Relaxed structures: CdHgSTe

In CdHgSTe, a fraction x of the Hg atoms was replaced by Sn. Every composition used one cell of 8 atoms with 2 of these sites, and the atoms and the lattice relaxed.

CdHgSTe (Cm), relaxed in SOGGA11 (VASP):
{"group": "Cm", "cell": {"a": 15.072, "b": 4.548, "c": 7.897, "beta": 100.09}, "sites": [["Cd", "2a", 0.2576, 0, 0.7269], ["Cd", "2a", 0.4884, 0, 0.4794], ["Hg", "2a", 0.01, 0, 0.0211], ["Hg", "2a", 0.2423, 0.5, 0.2619], ["S", "2a", 0.0641, 0.5, 0.1998], ["S", "2a", 0.3098, 0, 0.4298], ["Te", "2a", 0.0621, 0, 0.6851], ["Te", "2a", 0.3157, 0.5, 0.9461]]}

CdHgSTe (Cm), relaxed in BEEF-vdW (VASP):
{"group": "Cm", "cell": {"a": 14.934, "b": 4.525, "c": 7.757, "beta": 100.44}, "sites": [["Cd", "2a", 0.0138, 0.5, 0.523], ["Cd", "2a", 0.2412, 0.5, 0.2699], ["Hg", "2a", 0.259, 0, 0.7335], ["Hg", "2a", 0.4874, 0.5, 0.9808], ["S", "2a", 0.1905, 0.5, 0.5697], ["S", "2a", 0.4371, 0, 0.8005], ["Te", "2a", 0.1838, 0, 0.0516], ["Te", "2a", 0.4374, 0.5, 0.321]]}

CdHgSTe (Cm), relaxed in LDA (CP2K):
{"group": "Cm", "cell": {"a": 14.407, "b": 4.346, "c": 7.486, "beta": 100.5}, "sites": [["Cd", "2a", 0.014, 0.5, 0.5243], ["Cd", "2a", 0.2416, 0.5, 0.2707], ["Hg", "2a", 0.2585, 0, 0.732], ["Hg", "2a", 0.4866, 0.5, 0.9766], ["S", "2a", 0.1918, 0.5, 0.5739], ["S", "2a", 0.4364, 0, 0.8027], ["Te", "2a", 0.1832, 0, 0.0504], ["Te", "2a", 0.4379, 0.5, 0.3194]]}

Cd2SnHgS2Te2 (Cm), relaxed in PBEsol (our DFT code):
{"group": "Cm", "cell": {"a": 13.509, "b": 4.644, "c": 7.856, "beta": 102.37}, "sites": [["Cd", "2a", 0.2591, 0, 0.7323], ["Cd", "2a", 0.48, 0, 0.476], ["Hg", "2a", 0.2491, 0.5, 0.2604], ["S", "2a", 0.0507, 0.5, 0.2088], ["S", "2a", 0.2909, 0, 0.4217], ["Sn", "2a", 0.0504, 0, 0.0473], ["Te", "2a", 0.0463, 0, 0.6581], ["Te", "2a", 0.3235, 0.5, 0.9455]]}

Cd2SnHgS2Te2 (Cm), relaxed in BEEF-vdW (VASP):
{"group": "Cm", "cell": {"a": 14.221, "b": 4.758, "c": 8.096, "beta": 101.98}, "sites": [["Cd", "2a", 0.2571, 0, 0.7265], ["Cd", "2a", 0.4836, 0, 0.478], ["Hg", "2a", 0.2494, 0.5, 0.2636], ["S", "2a", 0.0548, 0.5, 0.2116], ["S", "2a", 0.2987, 0, 0.4251], ["Sn", "2a", 0.037, 0, 0.0433], ["Te", "2a", 0.0506, 0, 0.6598], ["Te", "2a", 0.3187, 0.5, 0.9421]]}

Cd2SnHgS2Te2 (Cm), relaxed in HSE06 (our DFT code):
{"group": "Cm", "cell": {"a": 13.754, "b": 4.625, "c": 8.057, "beta": 101.54}, "sites": [["Cd", "2a", 0.2574, 0, 0.7293], ["Cd", "2a", 0.4826, 0, 0.4757], ["Hg", "2a", 0.2473, 0.5, 0.2621], ["S", "2a", 0.0539, 0.5, 0.2118], ["S", "2a", 0.2951, 0, 0.4248], ["Sn", "2a", 0.044, 0, 0.0412], ["Te", "2a", 0.0483, 0, 0.6567], ["Te", "2a", 0.3215, 0.5, 0.9483]]}

Cd2SnHgS2Te2 (Cm), relaxed in LDA (CP2K):
{"group": "Cm", "cell": {"a": 13.441, "b": 4.621, "c": 7.791, "beta": 102.55}, "sites": [["Cd", "2a", 0.2603, 0, 0.7342], ["Cd", "2a", 0.4807, 0, 0.4746], ["Hg", "2a", 0.2483, 0.5, 0.2642], ["S", "2a", 0.0506, 0.5, 0.2054], ["S", "2a", 0.2912, 0, 0.4215], ["Sn", "2a", 0.0485, 0, 0.0454], ["Te", "2a", 0.0473, 0, 0.6576], ["Te", "2a", 0.3231, 0.5, 0.9472]]}

CdSnSTe (Cm), relaxed in r2SCAN (our DFT code):
{"group": "Cm", "cell": {"a": 15.457, "b": 4.69, "c": 6.932, "beta": 90.78}, "sites": [["Cd", "2a", 0.005, 0.5, 0.4867], ["Cd", "2a", 0.2551, 0.5, 0.7232], ["S", "2a", 0.1665, 0.5, 0.4021], ["S", "2a", 0.4235, 0, 0.1602], ["Sn", "2a", 0.0064, 0, 0.0776], ["Sn", "2a", 0.2562, 0, 0.3134], ["Te", "2a", 0.1974, 0, 0.9104], ["Te", "2a", 0.4399, 0.5, 0.6764]]}

CdSnSTe (Cm), relaxed in PBEsol (our DFT code):
{"group": "Cm", "cell": {"a": 15.178, "b": 4.673, "c": 6.787, "beta": 90.86}, "sites": [["Cd", "2a", 0.004, 0.5, 0.49], ["Cd", "2a", 0.2551, 0.5, 0.7198], ["S", "2a", 0.1658, 0.5, 0.3939], ["S", "2a", 0.4226, 0, 0.1577], ["Sn", "2a", 0.0091, 0, 0.0882], ["Sn", "2a", 0.2563, 0, 0.3169], ["Te", "2a", 0.1963, 0, 0.9049], ["Te", "2a", 0.4407, 0.5, 0.6785]]}

CdSnSTe (Cm), relaxed in BEEF-vdW (VASP):
{"group": "Cm", "cell": {"a": 15.652, "b": 4.799, "c": 7.133, "beta": 90.35}, "sites": [["Cd", "2a", 0.0052, 0.5, 0.5133], ["Cd", "2a", 0.2535, 0.5, 0.2766], ["S", "2a", 0.1683, 0.5, 0.5945], ["S", "2a", 0.4247, 0, 0.8345], ["Sn", "2a", 0.0046, 0, 0.9284], ["Sn", "2a", 0.256, 0, 0.6901], ["Te", "2a", 0.1977, 0, 0.0881], ["Te", "2a", 0.4399, 0.5, 0.3245]]}

CdSnSTe (Cm), relaxed in HSE06 (our DFT code):
{"group": "Cm", "cell": {"a": 15.429, "b": 4.717, "c": 6.945, "beta": 90.19}, "sites": [["Cd", "2a", 0.0047, 0.5, 0.486], ["Cd", "2a", 0.2545, 0.5, 0.7232], ["S", "2a", 0.1671, 0.5, 0.4039], ["S", "2a", 0.424, 0, 0.1617], ["Sn", "2a", 0.0056, 0, 0.0754], ["Sn", "2a", 0.2556, 0, 0.3129], ["Te", "2a", 0.1983, 0, 0.9111], ["Te", "2a", 0.4401, 0.5, 0.676]]}

CdSnSTe (Cm), relaxed in LDA (CP2K):
{"group": "Cm", "cell": {"a": 15.111, "b": 4.631, "c": 6.765, "beta": 90.88}, "sites": [["Cd", "2a", 0.0043, 0.5, 0.49], ["Cd", "2a", 0.2555, 0.5, 0.7211], ["S", "2a", 0.1665, 0.5, 0.3941], ["S", "2a", 0.4222, 0, 0.1577], ["Sn", "2a", 0.0085, 0, 0.0857], ["Sn", "2a", 0.2566, 0, 0.315], ["Te", "2a", 0.1957, 0, 0.907], ["Te", "2a", 0.4407, 0.5, 0.6795]]}
